Relaxed structures: Na3HgF6

One point defect at a time was put into Na3HgF6: Na vacancy (site 1 of 3); Na vacancy (site 2 of 3); Cu interstitial. The perfect cell has 30 atoms. Its lattice was held, and the atoms relaxed.

Na3HgF6 (R3), relaxed in PBEsol:
{"group": "R3", "cell": {"a": 5.761, "c": 15.178}, "sites": [["F", "9b", 0.0074, 0.7136, 0.392], ["F", "9b", 0.016, 0.3764, 0.5616], ["Hg", "3a", 0, 0, 0.298], ["Na", "3a", 0, 0, 0.0006], ["Na", "3a", 0, 0, 0.5058], ["Na", "3a", 0, 0, 0.7906]]}

Na3HgF6 (R3), relaxed in r2SCAN+D4:
{"group": "R3", "cell": {"a": 5.72, "c": 14.979}, "sites": [["F", "9b", 0.0063, 0.7114, 0.3927], ["F", "9b", 0.0202, 0.3753, 0.5613], ["Hg", "3a", 0, 0, 0.297], ["Na", "3a", 0, 0, 0.0005], ["Na", "3a", 0, 0, 0.5051], ["Na", "3a", 0, 0, 0.7911]]}

A neutral Na vacancy (site 1 of 3) in Na3HgF6 (R3), 30-atom cell, relaxed in r2SCAN:
29
Lattice="-5.7317 0 0 -2.8659 -4.9638 0 0 0 15.042" pbc="T T T"
F -1.952 -2.962 0.83
F -4.455 -1.792 0.83
F -2.191 -0.21 0.83
Na -5.732 -3.309 1.869
Na -2.866 -1.655 2.628
F -6.693 -4.748 3.442
F -4.005 -3.422 3.442
F -6.497 -1.758 3.442
Hg 0 0 4.482
Na -5.732 -3.309 5.037
F -2.062 -3.501 5.922
F -4.867 -1.427 5.922
F -1.668 -0.035 5.922
Na -2.866 -1.655 6.914
Na 0 0 7.629
F -3.834 -3.085 8.474
F -1.143 -1.778 8.474
F -3.621 -0.101 8.474
Hg -5.732 -3.309 9.502
Na -2.866 -1.655 10.131
F -4.809 -4.701 10.923
F -7.398 -3.412 10.923
F -4.988 -1.814 10.923
Na 0 0 12.054
Na -5.732 -3.309 12.606
F -3.599 -3.181 13.314
F -1.178 -1.527 13.314
F -3.821 -0.257 13.314
Hg -2.866 -1.655 14.536

A neutral Na vacancy (site 1 of 3) in Na3HgF6 (R3), 30-atom cell, relaxed in PBEsol:
29
Lattice="-5.7611 0 0 -2.8805 -4.9893 0 0 0 15.1776" pbc="T T T"
F -1.964 -2.966 0.83
F -4.467 -1.805 0.83
F -2.21 -0.218 0.83
Na -5.761 -3.326 1.862
Na -2.881 -1.663 2.652
F -6.751 -4.768 3.478
F -4.018 -3.462 3.478
F -6.515 -1.748 3.478
Hg 0 0 4.534
Na -5.761 -3.326 5.083
F -2.081 -3.524 5.966
F -4.892 -1.425 5.966
F -1.668 -0.04 5.966
Na -2.881 -1.663 6.969
Na 0 0 7.713
F -3.879 -3.095 8.552
F -1.141 -1.812 8.552
F -3.622 -0.082 8.552
Hg -5.761 -3.326 9.604
Na -2.881 -1.663 10.232
F -4.834 -4.717 11.015
F -7.429 -3.433 11.015
F -5.02 -1.828 11.015
Na 0 0 12.171
Na -5.761 -3.326 12.736
F -3.612 -3.183 13.434
F -1.198 -1.537 13.434
F -3.831 -0.269 13.434
Hg -2.881 -1.663 14.667

A neutral Na vacancy (site 1 of 3) in Na3HgF6 (R3), 30-atom cell, relaxed in r2SCAN+D4:
29
Lattice="-5.7202 0 0 -2.8601 -4.9538 0 0 0 14.979" pbc="T T T"
F -1.957 -2.969 0.83
F -4.453 -1.775 0.83
F -2.171 -0.21 0.83
Na -5.72 -3.303 1.855
Na -2.86 -1.651 2.619
F -6.675 -4.738 3.425
F -4 -3.412 3.425
F -6.486 -1.758 3.425
Hg 0 0 4.46
Na -5.72 -3.303 5.017
F -2.056 -3.493 5.899
F -4.857 -1.427 5.899
F -1.667 -0.034 5.899
Na -2.86 -1.651 6.883
Na 0 0 7.599
F -3.822 -3.079 8.436
F -1.143 -1.771 8.436
F -3.615 -0.104 8.436
Hg -5.72 -3.303 9.458
Na -2.86 -1.651 10.091
F -4.797 -4.694 10.877
F -7.386 -3.406 10.877
F -4.977 -1.808 10.877
Na 0 0 12.007
Na -5.72 -3.303 12.554
F -3.596 -3.177 13.258
F -1.171 -1.526 13.258
F -3.814 -0.251 13.258
Hg -2.86 -1.651 14.476

A neutral Na vacancy (site 2 of 3) in Na3HgF6 (R3), 30-atom cell, relaxed in r2SCAN:
29
Lattice="-5.7317 0 0 -2.8659 -4.9638 0 0 0 15.042" pbc="T T T"
F -2.077 -3.137 0.955
F -4.544 -1.596 0.955
F -1.976 -0.23 0.955
Na -5.732 -3.309 1.881
Na -2.866 -1.655 2.695
F -6.678 -4.743 3.456
F -4.017 -3.412 3.456
F -6.5 -1.773 3.456
Hg 0 0 4.471
Na -5.732 -3.309 5.049
F -2.06 -3.506 5.922
F -4.872 -1.427 5.922
F -1.665 -0.031 5.922
Na -2.866 -1.655 6.838
Na 0 0 7.614
F -3.892 -3.07 8.382
F -1.127 -1.835 8.382
F -3.579 -0.058 8.382
Hg -5.732 -3.309 9.442
Na -2.866 -1.655 10.088
F -4.845 -4.683 10.77
F -7.365 -3.39 10.77
F -4.985 -1.855 10.77
Na -5.732 -3.309 12.518
F -3.743 -3.255 13.584
F -1.041 -1.614 13.584
F -3.814 -0.094 13.584
Hg -2.866 -1.655 14.644
Na 0 0 14.813

A neutral Na vacancy (site 2 of 3) in Na3HgF6 (R3), 30-atom cell, relaxed in PBEsol:
29
Lattice="-5.7611 0 0 -2.8805 -4.9893 0 0 0 15.1776" pbc="T T T"
F -2.091 -3.145 0.964
F -4.559 -1.606 0.964
F -1.992 -0.239 0.964
Na -5.761 -3.326 1.888
Na -2.881 -1.663 2.74
F -6.736 -4.762 3.49
F -4.031 -3.453 3.49
F -6.517 -1.764 3.49
Hg 0 0 4.523
Na -5.761 -3.326 5.096
F -2.08 -3.525 5.961
F -4.894 -1.425 5.961
F -1.668 -0.039 5.961
Na -2.881 -1.663 6.89
Na 0 0 7.69
F -3.932 -3.087 8.449
F -1.121 -1.862 8.449
F -3.588 -0.04 8.449
Hg -5.761 -3.326 9.526
Na -2.881 -1.663 10.185
F -4.878 -4.702 10.853
F -7.394 -3.403 10.853
F -5.011 -1.874 10.853
Na -5.761 -3.326 12.635
F -3.757 -3.255 13.723
F -1.064 -1.626 13.723
F -3.821 -0.109 13.723
Hg -2.881 -1.663 14.795
Na 0 0 14.946

A neutral Na vacancy (site 2 of 3) in Na3HgF6 (R3), 30-atom cell, relaxed in r2SCAN+D4:
29
Lattice="-5.7202 0 0 -2.8601 -4.9538 0 0 0 14.979" pbc="T T T"
F -2.072 -3.134 0.949
F -4.538 -1.592 0.949
F -1.97 -0.227 0.949
Na -5.72 -3.303 1.869
Na -2.86 -1.651 2.681
F -6.662 -4.734 3.439
F -4.01 -3.402 3.439
F -6.489 -1.772 3.439
Hg 0 0 4.452
Na -5.72 -3.303 5.028
F -2.053 -3.499 5.902
F -4.864 -1.427 5.902
F -1.664 -0.029 5.902
Na -2.86 -1.651 6.811
Na 0 0 7.592
F -3.879 -3.062 8.351
F -1.128 -1.828 8.351
F -3.573 -0.063 8.351
Hg -5.72 -3.303 9.405
Na -2.86 -1.651 10.058
F -4.826 -4.673 10.73
F -7.354 -3.392 10.73
F -4.981 -1.843 10.73
Na -5.72 -3.303 12.467
F -3.733 -3.253 13.514
F -1.037 -1.607 13.514
F -3.811 -0.095 13.514
Hg -2.86 -1.651 14.576
Na 0 0 14.747

A neutral Cu interstitial in Na3HgF6 (R3), 30-atom cell, spin-polarized, relaxed in r2SCAN:
31
Lattice="-5.7317 0 0 -2.8659 -4.9638 0 0 0 15.042" pbc="T T T"
F -2.262 -3.499 1.073
F -4.765 -1.255 1.073
F -1.57 -0.209 1.073
Na -5.732 -3.309 1.686
Cu 0 0 2.235
F -6.988 -4.718 3.174
F -3.884 -3.693 3.174
F -6.324 -1.517 3.174
Na -2.866 -1.655 3.955
Na -5.732 -3.309 4.665
F -1.965 -3.097 5.553
F -4.565 -1.714 5.553
F -2.068 -0.153 5.553
Hg 0 0 6.25
Na -2.866 -1.655 6.935
F -3.64 -3.335 8.135
F -1.023 -1.485 8.135
F -3.934 -0.144 8.135
Hg -5.732 -3.309 9.028
Na 0 0 9.365
Na -2.866 -1.655 10.004
F -4.705 -4.731 10.642
F -7.476 -3.487 10.642
F -5.014 -1.71 10.642
Na 0 0 11.968
Na -5.732 -3.309 12.221
F -3.775 -3.352 13.42
F -0.941 -1.594 13.42
F -3.881 -0.018 13.42
Hg -2.866 -1.655 14.553
Na 0 0 14.55

A neutral Cu interstitial in Na3HgF6 (R3), 30-atom cell, spin-polarized, relaxed in PBEsol:
31
Lattice="-5.7611 0 0 -2.8805 -4.9893 0 0 0 15.1776" pbc="T T T"
F -2.283 -3.502 1.062
F -4.772 -1.261 1.062
F -1.587 -0.226 1.062
Na -5.761 -3.326 1.702
Cu 0 0 2.238
F -7.019 -4.732 3.173
F -3.915 -3.712 3.173
F -6.35 -1.534 3.173
Na -2.881 -1.663 3.972
Na -5.761 -3.326 4.751
F -2.003 -3.129 5.598
F -4.589 -1.69 5.598
F -2.05 -0.17 5.598
Hg 0 0 6.332
Na -2.881 -1.663 7.006
F -3.695 -3.366 8.195
F -0.999 -1.517 8.195
F -3.948 -0.106 8.195
Hg -5.761 -3.326 9.139
Na 0 0 9.427
Na -2.881 -1.663 10.171
F -4.723 -4.747 10.74
F -7.511 -3.514 10.74
F -5.049 -1.717 10.74
Na 0 0 12.075
Na -5.761 -3.326 12.358
F -3.767 -3.344 13.543
F -0.982 -1.59 13.543
F -3.893 -0.055 13.543
Hg -2.881 -1.663 14.723
Na 0 0 14.683

A neutral Cu interstitial in Na3HgF6 (R3), 30-atom cell, spin-polarized, relaxed in r2SCAN+D4:
31
Lattice="-5.7202 0 0 -2.8601 -4.9538 0 0 0 14.979" pbc="T T T"
F -2.256 -3.489 1.072
F -4.754 -1.255 1.072
F -1.57 -0.209 1.072
Na -5.72 -3.303 1.673
Cu 0 0 2.232
F -6.97 -4.709 3.168
F -3.877 -3.682 3.168
F -6.313 -1.517 3.168
Na -2.86 -1.651 3.932
Na -5.72 -3.303 4.642
F -1.957 -3.086 5.527
F -4.555 -1.716 5.527
F -2.069 -0.152 5.527
Hg 0 0 6.214
Na -2.86 -1.651 6.904
F -3.628 -3.327 8.1
F -1.024 -1.479 8.1
F -3.927 -0.148 8.1
Hg -5.72 -3.303 8.983
Na 0 0 9.326
Na -2.86 -1.651 9.959
F -4.697 -4.723 10.599
F -7.462 -3.478 10.599
F -5.001 -1.706 10.599
Na 0 0 11.919
Na -5.72 -3.303 12.167
F -3.774 -3.348 13.366
F -0.934 -1.595 13.366
F -3.872 -0.011 13.366
Hg -2.86 -1.651 14.491
Na 0 0 14.492
